ScAsS3Se (P1)

This crystal was modelled from GaAsS3Se (P1) by replacing Ga by Sc.

How was it computed?
The geometry is from r2SCAN (our DFT code, 500 eV cutoff). Single-point runs followed with the hybrid HSE06 (our DFT code). Values from PBEsol (our DFT code) follow a separate relaxation.

Computing times, on virtual CPUs of a shared Intel Xeon server
Method | k-points | One run
r2SCAN (our DFT code) | 5×5×5 | 2 min on 1 CPU
PBEsol (our DFT code) | 5×5×5 | 80 s on 1 CPU
r2SCAN+D3(BJ) (our DFT code) | 5×5×5 | 68 s on 1 CPU
MGGAC (VASP) | 5×5×5 | not given
DD-RSH-CAM (VASP) | 3×3×3 | not given
HSE06 (our DFT code) | 3×3×3 | 69 s on 1 CPU
One run is the wall time to compute the 6-atom cell from scratch, at fixed geometry with those k-points, plus any analysis of its bands, orbitals and charges, which differs between methods. One run of DD-RSH-CAM (VASP) leaves out the run for its permittivity.

An atom moved by 1.0 Å as the cell relaxed, so its bonds may not be those that it was built with. The cell's proportions changed by 54% as it relaxed. A machine-learned potential finds that this structure, once disturbed, distorts and gains at least 22 meV per atom. The formation energy's elemental references include the S8 molecule.

Where are the atoms?
The crystal is triclinic (P1). Its primitive cell in extended XYZ format, in Å:
6
Lattice="6.4042 0.6749 -0.0406 0.6924 6.2131 -0.0223 -3.5678 -3.3319 3.8645" pbc="T T T"
S -1.676 -1.77 3.233
S 1.79 4.545 0.995
S 1.622 2.069 3.303
Sc 3.529 3.548 2.791
As 0.344 3.232 2.025
Se 5.274 2.357 0.981

What does the calculation predict?
Property | r2SCAN | HSE06 | PBEsol
Band gap (eV) | 1.19 | 1.87 | 0.78
Formation energy (eV/atom) | −0.794 | n/a | −0.652
Volume per atom (Å³) | 25.12 | n/a | 23.68
Bulk modulus (GPa) | n/a | n/a | 26
Harmonic-mean electron mass (m_e) | 0.963 | n/a | 0.871
Harmonic-mean hole mass (m_e) | 1.71 | n/a | 1.16

In r2SCAN the valence edge is mainly S p and Se p; the conduction edge is mainly S p, Sc d and As s. Local-orbital LDA in the program SIESTA has no result, as it relaxes the parent to another structure.

What is known of its stability?
At 0 K, r2SCAN finds no imaginary vibration at the zone centre.